Relaxed structures: TiMo2SiC4

In TiMo2SiC4, every Ti atom was replaced by V, Hf or Ta. Each began in the structure of TiMo2SiC4, and the atoms and the lattice relaxed within its symmetry.

TiMo2SiC4 (P3m1), relaxed in r2SCAN+SOC:
{"group": "P3m1", "cell": {"a": 3.313, "c": 10.344}, "sites": [["C", "1a", 0, 0, 0.7408], ["C", "1b", "1/3", "2/3", 0.0064], ["C", "1b", "1/3", "2/3", 0.5023], ["C", "1c", "2/3", "1/3", 0.2327], ["Mo", "1b", "1/3", "2/3", 0.2055], ["Mo", "1c", "2/3", "1/3", 0.4275], ["Si", "1b", "1/3", "2/3", 0.6921], ["Ti", "1a", 0, 0, 0.9447]]}

VMo2SiC4 (P3m1), relaxed in PBEsol:
{"group": "P3m1", "cell": {"a": 3.31, "c": 9.821}, "sites": [["C", "1a", 0, 0, 0.7507], ["C", "1b", "1/3", "2/3", 0.4995], ["C", "1b", "1/3", "2/3", 0.9941], ["C", "1c", "2/3", "1/3", 0.2161], ["Mo", "1b", "1/3", "2/3", 0.2136], ["Mo", "1c", "2/3", "1/3", 0.4268], ["Si", "1b", "1/3", "2/3", 0.6977], ["V", "1a", 0, 0, 0.9534]]}

VMo2SiC4 (P3m1), relaxed in r2SCAN+SOC:
{"group": "P3m1", "cell": {"a": 3.311, "c": 9.985}, "sites": [["C", "1a", 0, 0, 0.7494], ["C", "1b", "1/3", "2/3", 0.5021], ["C", "1b", "1/3", "2/3", 0.9948], ["C", "1c", "2/3", "1/3", 0.2186], ["Mo", "1b", "1/3", "2/3", 0.2133], ["Mo", "1c", "2/3", "1/3", 0.4268], ["Si", "1b", "1/3", "2/3", 0.6963], ["V", "1a", 0, 0, 0.9507]]}

HfMo2SiC4 (P3m1), relaxed in PBEsol (doubtful: two programs disagree under PBEsol):
{"group": "P3m1", "cell": {"a": 3.363, "c": 10.39}, "sites": [["C", "1a", 0, 0, 0.7312], ["C", "1b", "1/3", "2/3", 0.0221], ["C", "1b", "1/3", "2/3", 0.4923], ["C", "1c", "2/3", "1/3", 0.2333], ["Hf", "1a", 0, 0, 0.9453], ["Mo", "1b", "1/3", "2/3", 0.2197], ["Mo", "1c", "2/3", "1/3", 0.427], ["Si", "1b", "1/3", "2/3", 0.6811]]}

HfMo2SiC4 (P3m1), relaxed in r2SCAN+SOC:
{"group": "P3m1", "cell": {"a": 3.374, "c": 10.474}, "sites": [["C", "1a", 0, 0, 0.7314], ["C", "1b", "1/3", "2/3", 0.0206], ["C", "1b", "1/3", "2/3", 0.4939], ["C", "1c", "2/3", "1/3", 0.2344], ["Hf", "1a", 0, 0, 0.9449], ["Mo", "1b", "1/3", "2/3", 0.2189], ["Mo", "1c", "2/3", "1/3", 0.4273], ["Si", "1b", "1/3", "2/3", 0.6806]]}

TaMo2SiC4 (P3m1), relaxed in PBEsol (doubtful: two programs disagree under PBEsol):
{"group": "P3m1", "cell": {"a": 3.376, "c": 9.973}, "sites": [["C", "1a", 0, 0, 0.7389], ["C", "1b", "1/3", "2/3", 0.0093], ["C", "1b", "1/3", "2/3", 0.4875], ["C", "1c", "2/3", "1/3", 0.2244], ["Mo", "1b", "1/3", "2/3", 0.2301], ["Mo", "1c", "2/3", "1/3", 0.4304], ["Si", "1b", "1/3", "2/3", 0.681], ["Ta", "1a", 0, 0, 0.9504]]}

TaMo2SiC4 (P3m1), relaxed in r2SCAN+SOC:
{"group": "P3m1", "cell": {"a": 3.373, "c": 10.159}, "sites": [["C", "1a", 0, 0, 0.7393], ["C", "1b", "1/3", "2/3", 0.0076], ["C", "1b", "1/3", "2/3", 0.4924], ["C", "1c", "2/3", "1/3", 0.2253], ["Mo", "1b", "1/3", "2/3", 0.228], ["Mo", "1c", "2/3", "1/3", 0.4289], ["Si", "1b", "1/3", "2/3", 0.6819], ["Ta", "1a", 0, 0, 0.9487]]}

HfMo2SiC4 (P3m1), held on the lattice of TiMo2SiC4, relaxed in r2SCAN:
{"group": "P3m1", "cell": {"a": 3.312, "c": 10.347}, "sites": [["C", "1a", 0, 0, 0.7303], ["C", "1b", "1/3", "2/3", 0.0208], ["C", "1b", "1/3", "2/3", 0.4961], ["C", "1c", "2/3", "1/3", 0.2335], ["Hf", "1a", 0, 0, 0.9431], ["Mo", "1b", "1/3", "2/3", 0.2185], ["Mo", "1c", "2/3", "1/3", 0.4279], ["Si", "1b", "1/3", "2/3", 0.6818]]}

HfMo2SiC4 (P3m1), held on the lattice of TiMo2SiC4, relaxed in PBEsol:
{"group": "P3m1", "cell": {"a": 3.307, "c": 10.22}, "sites": [["C", "1a", 0, 0, 0.7301], ["C", "1b", "1/3", "2/3", 0.0218], ["C", "1b", "1/3", "2/3", 0.4942], ["C", "1c", "2/3", "1/3", 0.2316], ["Hf", "1a", 0, 0, 0.9438], ["Mo", "1b", "1/3", "2/3", 0.2202], ["Mo", "1c", "2/3", "1/3", 0.4279], ["Si", "1b", "1/3", "2/3", 0.6824]]}

HfMo2SiC4 (P3m1), held on the lattice of TiMo2SiC4, relaxed in r2SCAN+SOC:
{"group": "P3m1", "cell": {"a": 3.312, "c": 10.345}, "sites": [["C", "1a", 0, 0, 0.7305], ["C", "1b", "1/3", "2/3", 0.0205], ["C", "1b", "1/3", "2/3", 0.4962], ["C", "1c", "2/3", "1/3", 0.2334], ["Hf", "1a", 0, 0, 0.9432], ["Mo", "1b", "1/3", "2/3", 0.2183], ["Mo", "1c", "2/3", "1/3", 0.4279], ["Si", "1b", "1/3", "2/3", 0.6819]]}
